Relaxed structures: CsKSe

In CsKSe, every K atom was replaced by Rb or Tl. Each began in the structure of CsKSe, and the atoms and the lattice relaxed within its symmetry.

CsKSe (P4/nmm), relaxed in MS-B86bl (VASP):
{"group": "P4/nmm", "origin": 2, "cell": {"a": 5.453, "c": 8.758}, "sites": [["Cs", "2c", 0.25, 0.25, 0.6362], ["K", "2a", 0.25, 0.75, 0], ["Se", "2c", 0.25, 0.25, 0.223]]}

CsKSe (P4/nmm), relaxed in sX-LDA (VASP):
{"group": "P4/nmm", "origin": 2, "cell": {"a": 5.118, "c": 8.424}, "sites": [["Cs", "2c", 0.25, 0.25, 0.6389], ["K", "2a", 0.25, 0.75, 0], ["Se", "2c", 0.25, 0.25, 0.2275]]}

CsKSe (P4/nmm), relaxed in LDA (SIESTA):
{"group": "P4/nmm", "origin": 2, "cell": {"a": 5.079, "c": 8.4}, "sites": [["Cs", "2c", 0.25, 0.25, 0.6398], ["K", "2a", 0.25, 0.75, 0], ["Se", "2c", 0.25, 0.25, 0.2281]]}

CsRbSe (P4/nmm), relaxed in HSE06 (VASP):
{"group": "P4/nmm", "origin": 2, "cell": {"a": 5.425, "c": 8.849}, "sites": [["Cs", "2c", 0.25, 0.25, 0.6324], ["Rb", "2a", 0.25, 0.75, 0], ["Se", "2c", 0.25, 0.25, 0.235]]}

CsRbSe (P4/nmm), relaxed in PBEsol (VASP):
{"group": "P4/nmm", "origin": 2, "cell": {"a": 5.305, "c": 8.748}, "sites": [["Cs", "2c", 0.25, 0.25, 0.6335], ["Rb", "2a", 0.25, 0.75, 0], ["Se", "2c", 0.25, 0.25, 0.2373]]}

CsRbSe (P4/nmm), relaxed in r2SCAN (VASP):
{"group": "P4/nmm", "origin": 2, "cell": {"a": 5.394, "c": 8.84}, "sites": [["Cs", "2c", 0.25, 0.25, 0.635], ["Rb", "2a", 0.25, 0.75, 0], ["Se", "2c", 0.25, 0.25, 0.2356]]}

CsRbSe (P4/nmm), relaxed in MS-B86bl (VASP):
{"group": "P4/nmm", "origin": 2, "cell": {"a": 5.594, "c": 8.974}, "sites": [["Cs", "2c", 0.25, 0.25, 0.6294], ["Rb", "2a", 0.25, 0.75, 0], ["Se", "2c", 0.25, 0.25, 0.2326]]}

CsRbSe (P4/nmm), relaxed in sX-LDA (VASP):
{"group": "P4/nmm", "origin": 2, "cell": {"a": 5.217, "c": 8.645}, "sites": [["Cs", "2c", 0.25, 0.25, 0.6351], ["Rb", "2a", 0.25, 0.75, 0], ["Se", "2c", 0.25, 0.25, 0.2385]]}

CsRbSe (P4/nmm), relaxed in LDA (SIESTA):
{"group": "P4/nmm", "origin": 2, "cell": {"a": 5.163, "c": 8.648}, "sites": [["Cs", "2c", 0.25, 0.25, 0.6354], ["Rb", "2a", 0.25, 0.75, 0], ["Se", "2c", 0.25, 0.25, 0.2393]]}

CsTlSe (P4/nmm), unstable to distortion according to a learned potential, relaxed in MS-B86bl (VASP):
{"group": "P4/nmm", "origin": 2, "cell": {"a": 5.311, "c": 8.754}, "sites": [["Cs", "2c", 0.25, 0.25, 0.6544], ["Se", "2c", 0.25, 0.25, 0.2234], ["Tl", "2a", 0.25, 0.75, 0]]}

CsTlSe (P4/nmm), unstable to distortion according to a learned potential, relaxed in sX-LDA (VASP):
{"group": "P4/nmm", "origin": 2, "cell": {"a": 5.082, "c": 8.43}, "sites": [["Cs", "2c", 0.25, 0.25, 0.6512], ["Se", "2c", 0.25, 0.25, 0.2333], ["Tl", "2a", 0.25, 0.75, 0]]}

CsTlSe (P4/nmm), unstable to distortion according to a learned potential, relaxed in LDA (SIESTA):
{"group": "P4/nmm", "origin": 2, "cell": {"a": 5.034, "c": 8.374}, "sites": [["Cs", "2c", 0.25, 0.25, 0.6544], ["Se", "2c", 0.25, 0.25, 0.2345], ["Tl", "2a", 0.25, 0.75, 0]]}

CsRbSe (P4/nmm), held on the lattice of CsKSe, relaxed in HSE06 (VASP):
{"group": "P4/nmm", "origin": 2, "cell": {"a": 5.308, "c": 8.616}, "sites": [["Cs", "2c", 0.25, 0.25, 0.6366], ["Rb", "2a", 0.25, 0.75, 0], ["Se", "2c", 0.25, 0.25, 0.238]]}

CsRbSe (P4/nmm), held on the lattice of CsKSe, relaxed in PBEsol (VASP):
{"group": "P4/nmm", "origin": 2, "cell": {"a": 5.204, "c": 8.528}, "sites": [["Cs", "2c", 0.25, 0.25, 0.6375], ["Rb", "2a", 0.25, 0.75, 0], ["Se", "2c", 0.25, 0.25, 0.24]]}

CsRbSe (P4/nmm), held on the lattice of CsKSe, relaxed in r2SCAN (VASP):
{"group": "P4/nmm", "origin": 2, "cell": {"a": 5.293, "c": 8.579}, "sites": [["Cs", "2c", 0.25, 0.25, 0.6396], ["Rb", "2a", 0.25, 0.75, 0], ["Se", "2c", 0.25, 0.25, 0.2385]]}

CsRbSe (P4/nmm), held on the lattice of CsKSe, relaxed in MS-B86bl (VASP):
{"group": "P4/nmm", "origin": 2, "cell": {"a": 5.453, "c": 8.757}, "sites": [["Cs", "2c", 0.25, 0.25, 0.6337], ["Rb", "2a", 0.25, 0.75, 0], ["Se", "2c", 0.25, 0.25, 0.2357]]}

CsRbSe (P4/nmm), held on the lattice of CsKSe, relaxed in sX-LDA (VASP):
{"group": "P4/nmm", "origin": 2, "cell": {"a": 5.119, "c": 8.423}, "sites": [["Cs", "2c", 0.25, 0.25, 0.6394], ["Rb", "2a", 0.25, 0.75, 0], ["Se", "2c", 0.25, 0.25, 0.2415]]}

CsRbSe (P4/nmm), held on the lattice of CsKSe, relaxed in LDA (SIESTA):
{"group": "P4/nmm", "origin": 2, "cell": {"a": 5.079, "c": 8.4}, "sites": [["Cs", "2c", 0.25, 0.25, 0.6399], ["Rb", "2a", 0.25, 0.75, 0], ["Se", "2c", 0.25, 0.25, 0.2421]]}
